Relaxed structures: TiTe2

In TiTe2, one Te atom in 18 was replaced by Cl, Se or Bi. All runs used one cell of 27 atoms, in which the atoms and the lattice relaxed.

TiTe2 (P-3m1), relaxed in rev-vdW-DF2 (Quantum ESPRESSO):
{"group": "P-3m1", "cell": {"a": 3.762, "c": 6.528}, "sites": [["Te", "2d", "1/3", "2/3", 0.2633], ["Ti", "1a", 0, 0, 0]]}

Cl substituting for Te in TiTe2 (P-3m1), 1 in 18, relaxed in r2SCAN+D3(BJ) (VASP):
{"group": "R3m", "cell": {"a": 11.268, "c": 19.832}, "sites": [["Cl", "3a", 0, 0, 0.0458], ["Te", "3a", 0, 0, 0.358], ["Te", "3a", 0, 0, 0.6893], ["Te", "9b", 0.1101, 0.2202, 0.8628], ["Te", "9b", 0.1104, 0.5552, 0.8645], ["Te", "9b", 0.1107, 0.5554, 0.1954], ["Te", "18c", 0.004, 0.3361, 0.6908], ["Ti", "9b", 0.2207, 0.4413, 0.7793], ["Ti", "9b", 0.2213, 0.4425, 0.1102], ["Ti", "9b", 0.2218, 0.4437, 0.4417]]}

Cl substituting for Te in TiTe2 (P-3m1), 1 in 18, relaxed in rev-vdW-DF2 (Quantum ESPRESSO):
{"group": "R3m", "cell": {"a": 11.217, "c": 19.723}, "sites": [["Cl", "3a", 0, 0, 0.7112], ["Te", "3a", 0, 0, 0.023], ["Te", "3a", 0, 0, 0.3543], ["Te", "9b", 0.1102, 0.2205, 0.5311], ["Te", "9b", 0.1103, 0.5552, 0.5329], ["Te", "9b", 0.1107, 0.5554, 0.8638], ["Te", "18c", 0.0037, 0.3358, 0.3558], ["Ti", "9b", 0.2211, 0.4423, 0.7767], ["Ti", "9b", 0.2212, 0.4424, 0.4457], ["Ti", "9b", 0.222, 0.444, 0.1087]]}

Se substituting for Te in TiTe2 (P-3m1), 1 in 18, relaxed in r2SCAN+D3(BJ) (VASP):
{"group": "R3m", "cell": {"a": 11.291, "c": 19.647}, "sites": [["Se", "3a", 0, 0, 0.0377], ["Te", "3a", 0, 0, 0.3576], ["Te", "3a", 0, 0, 0.6903], ["Te", "9b", 0.1098, 0.5549, 0.8653], ["Te", "9b", 0.1104, 0.5552, 0.53], ["Te", "9b", 0.1109, 0.5554, 0.1966], ["Te", "18c", 0.0025, 0.335, 0.691], ["Ti", "9b", 0.2157, 0.1079, 0.1104], ["Ti", "9b", 0.2216, 0.4432, 0.1103], ["Ti", "9b", 0.2222, 0.4444, 0.4436]]}

Se substituting for Te in TiTe2 (P-3m1), 1 in 18, relaxed in rev-vdW-DF2 (Quantum ESPRESSO):
{"group": "R3m", "cell": {"a": 11.242, "c": 19.581}, "sites": [["Se", "3a", 0, 0, 0.0358], ["Te", "3a", 0, 0, 0.3561], ["Te", "3a", 0, 0, 0.6889], ["Te", "9b", 0.1097, 0.5549, 0.8668], ["Te", "9b", 0.1103, 0.5552, 0.5314], ["Te", "9b", 0.111, 0.5555, 0.1982], ["Te", "18c", 0.0025, 0.3351, 0.6895], ["Ti", "9b", 0.2153, 0.1077, 0.1104], ["Ti", "9b", 0.2216, 0.4433, 0.1103], ["Ti", "9b", 0.2221, 0.4442, 0.4436]]}

Bi substituting for Te in TiTe2 (P-3m1), 1 in 18, relaxed in r2SCAN+D3(BJ) (VASP):
{"group": "R3m", "cell": {"a": 11.329, "c": 19.609}, "sites": [["Bi", "3a", 0, 0, 0.0173], ["Te", "3a", 0, 0, 0.3582], ["Te", "3a", 0, 0, 0.6915], ["Te", "9b", 0.1101, 0.2202, 0.8644], ["Te", "9b", 0.1108, 0.5554, 0.1978], ["Te", "9b", 0.111, 0.222, 0.1976], ["Te", "18c", 0.0008, 0.3323, 0.0248], ["Ti", "9b", 0.2212, 0.4425, 0.7793], ["Ti", "9b", 0.2214, 0.1107, 0.4449], ["Ti", "9b", 0.2219, 0.4438, 0.444]]}

Bi substituting for Te in TiTe2 (P-3m1), 1 in 18, relaxed in rev-vdW-DF2 (Quantum ESPRESSO):
{"group": "R3m", "cell": {"a": 11.279, "c": 19.57}, "sites": [["Bi", "3a", 0, 0, 0.0161], ["Te", "3a", 0, 0, 0.3568], ["Te", "3a", 0, 0, 0.6899], ["Te", "9b", 0.11, 0.22, 0.8659], ["Te", "9b", 0.1107, 0.5554, 0.1992], ["Te", "9b", 0.1109, 0.2218, 0.199], ["Te", "18c", 0.0007, 0.3323, 0.0233], ["Ti", "9b", 0.2206, 0.4411, 0.7795], ["Ti", "9b", 0.2214, 0.1107, 0.445], ["Ti", "9b", 0.2219, 0.4439, 0.4438]]}
